Relaxed structures: AgPAsI

In AgPAsI, every Ag atom was replaced by Na, Cu or Au. Each began in the structure of AgPAsI, and the atoms and the lattice relaxed within its symmetry.

NaPAsI (Pmm2), held on the lattice of AgPAsI, relaxed in PBEsol (GPAW):
{"group": "Pmm2", "cell": {"a": 3.45, "b": 4.371, "c": 6.087}, "sites": [["As", "1b", 0, 0.5, 0.3056], ["I", "1c", 0.5, 0, 0.7672], ["Na", "1c", 0.5, 0, 0.2605], ["P", "1b", 0, 0.5, 0.6667]]}
